Crystal record: Ga2Al2BAs5 (R3m)

The starting structure is that of AlAs (F-43m), with 2/5 of the Al replaced by Ga and 1/5 of the Al replaced by B in one ordered arrangement.

How was it computed?
We optimised the atoms and lattice with plane-wave HSE06 in our DFT code, keeping the symmetry. For comparison we relaxed it with r2SCAN (our DFT code) and the machine-learned potential PET-OMat-S.

Computing times, on virtual CPUs of a shared AMD EPYC server
Method | k-points | One run
HSE06 (our DFT code) | 7×7×7 | 3.4 min on 12 CPUs
HSE06 (VASP) | 4×4×4 | not given
r2SCAN (our DFT code) | 7×7×7 | 2.4 min on 1 CPU
OFR2 (VASP) | 7×7×7 | not given
r2SCAN+rVV10 (our DFT code) | 7×7×7 | 70 s on 1 CPU
HISS (our DFT code) | 4×4×4 | 1.7 min on 2 CPUs
PET-OMat-S | n/a | under 1 s on 1 CPU
One run is the wall time to compute the 10-atom cell from scratch, at fixed geometry with those k-points, plus any analysis of its bands, orbitals and charges, which differs between methods. Semilocal runs correct the energies, forces and stresses of HSE06 (VASP) for a coarse k-mesh, and a single run's time leaves them out.

Where are the atoms?
Trigonal, R3m (No. 160, hexagonal axes), with a = 3.900 Å, c = 48.042 Å
B 3a (0, 0, 0.5983)
Al 3a (0, 0, 0.9963), 3a (0, 0, 0.8014)
Ga 3a (0, 0, 0.3987), 3a (0, 0, 0.2039)
As 3a (0, 0, 0.3478), 3a (0, 0, 0.7504), 3a (0, 0, 0.1529), 3a (0, 0, 0.5553), 3a (0, 0, 0.9449)

What is known of its stability?
At 0 K, PBEsol in our DFT code finds no imaginary vibration at the zone centre.

What does the calculation predict?
Property | HSE06 | r2SCAN | PET-OMat-S
Band gap (eV) | 0.78 | 0.41 | n/a
Formation energy (eV/atom) | −0.316 | −0.322 | −0.200
Volume per atom (Å³) | 21.09 | 21.06 | 21.73
Bulk modulus (GPa) | n/a | n/a | 70
Harmonic-mean electron mass (m_e) | n/a | 0.096 | n/a
Harmonic-mean hole mass (m_e) | n/a | 0.15 | n/a

In HSE06 the gap is direct; the valence edge is mainly As p; the conduction edge is mainly B s and As s. The hybrid HISS in our DFT code disagrees on the band gap, giving 1.12 eV. OptB86b-vdW in the program VASP disagrees on the band gap, giving 0.13 eV.